Relaxed structures: ScNi5Ga7

One point defect at a time was put into ScNi5Ga7: Ni vacancy (next to 6 Ga and 4 Ni); Ga vacancy (next to 7 Ga, 6 Ni and 1 Sc); Sc-on-Ga antisite (next to 5 Ga, 5 Ni and 2 Sc). The perfect cell has 26 atoms. Its lattice was held, and the atoms relaxed.

ScNi5Ga7 (C2), relaxed in r2SCAN:
{"group": "C2", "cell": {"a": 9.846, "b": 8.252, "c": 4.988, "beta": 120.44}, "sites": [["Ga", "2a", 0, 0.3348, 0], ["Ga", "2a", 0, 0.6492, 0], ["Ga", "2b", 0, 0.7683, 0.5], ["Ga", "4c", 0.1616, 0.4852, 0.6615], ["Ga", "4c", 0.1953, 0.0122, 0.6951], ["Ni", "2b", 0, 0.2349, 0.5], ["Ni", "4c", 0.2397, 0.751, 0.4921], ["Ni", "4c", 0.2398, 0.7508, 0.9871], ["Sc", "2a", 0, 0.0016, 0]]}

ScNi5Ga7 (C2), relaxed in PBEsol:
{"group": "C2", "cell": {"a": 9.817, "b": 8.231, "c": 4.969, "beta": 120.41}, "sites": [["Ga", "2a", 0, 0.3331, 0], ["Ga", "2a", 0, 0.6489, 0], ["Ga", "2b", 0, 0.7688, 0.5], ["Ga", "4c", 0.1623, 0.4858, 0.6622], ["Ga", "4c", 0.1935, 0.0124, 0.6933], ["Ni", "2b", 0, 0.2356, 0.5], ["Ni", "4c", 0.2397, 0.751, 0.4921], ["Ni", "4c", 0.2398, 0.7508, 0.9873], ["Sc", "2a", 0, 0.0007, 0]]}

A neutral Ni vacancy (next to 6 Ga and 4 Ni) in ScNi5Ga7 (C2), 26-atom cell, relaxed in r2SCAN:
25
Lattice="-2.4939 4.2443 4.1261 2.4939 -4.2443 4.1261 7.4816 4.2443 4.1261" pbc="T T T"
Ni 1.263 -2.051 2.064
Ni 1.278 2.087 2.057
Ga 0.009 0.031 2.872
Ga 4.981 2.539 4.044
Ga 0.01 2.67 3.98
Sc 2.553 4.214 4.125
Ga 2.52 -1.307 4.282
Ga 2.467 1.307 4.282
Ga -0.007 0.02 5.493
Ga 4.995 -0.02 5.493
Ga 0 4.244 6.013
Ga 4.988 4.244 6.029
Ni 1.216 2.158 6.183
Ni 3.762 2.169 6.182
Ni 6.223 2.199 6.186
Ni 1.231 6.295 6.19
Ni 3.752 6.29 6.186
Ni 6.214 6.32 6.182
Ni 7.482 0 6.334
Ga 2.485 4.213 6.998
Ga 2.484 1.574 8.106
Ga 7.489 1.705 8.17
Sc 9.917 0.03 8.251
Ga 4.956 2.863 8.369
Ga 5.019 5.625 8.369

A neutral Ni vacancy (next to 6 Ga and 4 Ni) in ScNi5Ga7 (C2), 26-atom cell, relaxed in PBEsol:
25
Lattice="-2.4846 4.2333 4.1155 2.4846 -4.2333 4.1155 7.4538 4.2333 4.1155" pbc="T T T"
Ni 1.273 2.073 2.047
Ni 1.258 -2.043 2.052
Ga 0.005 0.033 2.876
Ga 0.009 2.722 3.947
Ga 4.962 2.544 4.029
Sc 2.551 4.205 4.13
Ga 2.519 -1.313 4.269
Ga 2.451 1.313 4.269
Ga 0 0.022 5.498
Ga 4.97 -0.022 5.498
Ga 0 4.233 6.01
Ga 4.969 4.233 6.007
Ni 1.212 2.161 6.163
Ni 3.746 2.166 6.163
Ni 6.2 2.193 6.169
Ni 1.226 6.276 6.168
Ni 3.738 6.274 6.169
Ni 6.192 6.3 6.163
Ni 7.454 0 6.314
Ga 2.48 4.2 6.991
Ga 2.476 1.511 8.062
Ga 7.461 1.69 8.145
Sc 9.872 0.028 8.246
Ga 4.933 2.849 8.343
Ga 5.006 5.617 8.343

A neutral Ga vacancy (next to 7 Ga, 6 Ni and 1 Sc) in ScNi5Ga7 (C2), 26-atom cell, relaxed in r2SCAN:
25
Lattice="-2.4939 4.2443 4.1261 2.4939 -4.2443 4.1261 7.4816 4.2443 4.1261" pbc="T T T"
Ni 1.256 -2.014 2.142
Ni 3.715 2.053 2.119
Ni 1.288 2.027 2.181
Ga 0 0 2.311
Ga -0.021 2.558 4.124
Ga 5.009 2.631 4.081
Sc 2.494 4.244 4.157
Ga 2.465 -1.46 4.337
Ga 2.461 1.332 4.342
Ga 4.988 0 5.53
Ga 0.06 4.247 6.125
Ga 4.928 4.242 6.125
Ni 1.263 2.229 6.23
Ni 3.767 2.192 6.245
Ni 3.725 6.26 6.23
Ni 6.194 2.218 6.307
Ni 6.226 6.258 6.268
Ni 2.576 -0.029 6.366
Ni 7.4 0.029 6.366
Sc 0 0 7.051
Ga 2.494 4.244 7.096
Ga 2.473 1.613 8.207
Ga 7.503 1.686 8.251
Ga 5.02 2.912 8.468
Ga 5.016 5.704 8.463

A neutral Ga vacancy (next to 7 Ga, 6 Ni and 1 Sc) in ScNi5Ga7 (C2), 26-atom cell, relaxed in PBEsol:
25
Lattice="-2.4846 4.2333 4.1155 2.4846 -4.2333 4.1155 7.4538 4.2333 4.1155" pbc="T T T"
Ni 1.255 -2.019 2.134
Ni 3.705 2.047 2.107
Ni 1.285 2.026 2.17
Ga 0 0 2.321
Ga -0.019 2.548 4.111
Ga 4.986 2.63 4.069
Sc 2.485 4.233 4.147
Ga 2.457 -1.447 4.32
Ga 2.451 1.331 4.321
Ga 4.969 0 5.527
Ga 0.061 4.234 6.093
Ga 4.908 4.233 6.093
Ni 1.256 2.216 6.216
Ni 3.749 2.186 6.223
Ni 3.713 6.251 6.216
Ni 6.199 6.252 6.249
Ni 2.561 -0.028 6.349
Ni 7.378 0.028 6.349
Ni 6.169 2.207 6.286
Sc 0 0 7.106
Ga 2.485 4.233 7.074
Ga 2.468 1.603 8.184
Ga 7.472 1.685 8.227
Ga 5.003 2.903 8.437
Ga 4.997 5.68 8.435

A neutral Sc-on-Ga antisite (next to 5 Ga, 5 Ni and 2 Sc) in ScNi5Ga7 (C2), 26-atom cell, relaxed in r2SCAN:
26
Lattice="-2.4939 4.2443 4.1261 2.4939 -4.2443 4.1261 7.4816 4.2443 4.1261" pbc="T T T"
Ni 1.232 -2.031 2.103
Sc -0.004 2.47 4.015
Ga 4.989 2.601 4.033
Ga 2.541 -1.375 4.217
Ga 2.57 1.389 4.212
Sc 2.575 4.267 4.162
Ga -0.002 0.012 5.487
Ga 4.996 0.002 5.518
Ga 4.979 4.259 6.046
Ni 3.789 -2.191 6.112
Ga 0.014 4.243 6.072
Ni 2.506 0.002 6.226
Ni 1.282 2.209 6.214
Ni 3.754 2.216 6.194
Ni 6.201 2.227 6.217
Ni 1.245 6.293 6.189
Ni 3.747 6.305 6.173
Ni 7.469 0.017 6.32
Ga 7.467 4.232 7.016
Ga 2.514 4.245 7.062
Ga 2.531 1.49 8.141
Ga 7.44 1.665 8.158
Sc 9.881 0.055 8.256
Ga 4.934 2.878 8.379
Ga 4.906 5.637 8.388
Ni 8.69 2.059 10.218

A neutral Sc-on-Ga antisite (next to 5 Ga, 5 Ni and 2 Sc) in ScNi5Ga7 (C2), 26-atom cell, relaxed in PBEsol:
26
Lattice="-2.4846 4.2333 4.1155 2.4846 -4.2333 4.1155 7.4538 4.2333 4.1155" pbc="T T T"
Ni 1.228 -2.026 2.098
Sc -0.003 2.468 4.005
Ga 4.97 2.612 4.022
Ga 2.524 -1.375 4.2
Ga 2.554 1.391 4.198
Sc 2.557 4.254 4.159
Ga -0.003 0.015 5.484
Ga 4.977 0.001 5.517
Ga 0.013 4.23 6.046
Ga 4.96 4.248 6.028
Ni 3.771 -2.185 6.093
Ni 2.494 -0.001 6.21
Ni 1.274 2.199 6.199
Ni 3.74 2.208 6.176
Ni 6.18 2.222 6.198
Ni 1.241 6.276 6.174
Ni 3.735 6.289 6.161
Ni 7.442 0.017 6.297
Ga 2.502 4.233 7.045
Ga 7.441 4.226 7.002
Ga 2.523 1.486 8.119
Ga 7.413 1.643 8.135
Sc 9.855 0.053 8.243
Ga 4.925 2.865 8.353
Ga 4.895 5.629 8.36
Ni 8.66 2.056 10.193
